Relaxed structures: Mo3Si

In Mo3Si, one Si atom in 8 was replaced by Ni or Pb. All runs used one cell of 32 atoms, in which the atoms and the lattice relaxed.

Ni substituting for Si in Mo3Si (Pm-3n), 1 in 8, relaxed in r2SCAN (VASP):
{"group": "Im-3", "cell": {"a": 9.772}, "sites": [["Mo", "24g", 0, 0.1251, 0.2491], ["Mo", "24g", 0, 0.3748, 0.2496], ["Ni", "2a", 0, 0, 0], ["Si", "6b", 0, 0, 0.5], ["Si", "8c", 0.25, 0.25, 0.25]]}

Ni substituting for Si in Mo3Si (Pm-3n), 1 in 8, relaxed in PBEsol (VASP):
{"group": "Im-3", "cell": {"a": 9.72}, "sites": [["Mo", "24g", 0, 0.1251, 0.2489], ["Mo", "24g", 0, 0.3748, 0.2495], ["Ni", "2a", 0, 0, 0], ["Si", "6b", 0, 0, 0.5], ["Si", "8c", 0.25, 0.25, 0.25]]}

Pb substituting for Si in Mo3Si (Pm-3n), 1 in 8, relaxed in r2SCAN (VASP):
{"group": "Im-3", "cell": {"a": 9.851}, "sites": [["Mo", "24g", 0, 0.1278, 0.2587], ["Mo", "24g", 0, 0.3752, 0.2504], ["Pb", "2a", 0, 0, 0], ["Si", "6b", 0, 0, 0.5], ["Si", "8c", 0.25, 0.25, 0.25]]}

Pb substituting for Si in Mo3Si (Pm-3n), 1 in 8, relaxed in PBEsol (VASP):
{"group": "Im-3", "cell": {"a": 9.797}, "sites": [["Mo", "24g", 0, 0.1276, 0.2585], ["Mo", "24g", 0, 0.3753, 0.2504], ["Pb", "2a", 0, 0, 0], ["Si", "6b", 0, 0, 0.5], ["Si", "8c", 0.25, 0.25, 0.25]]}
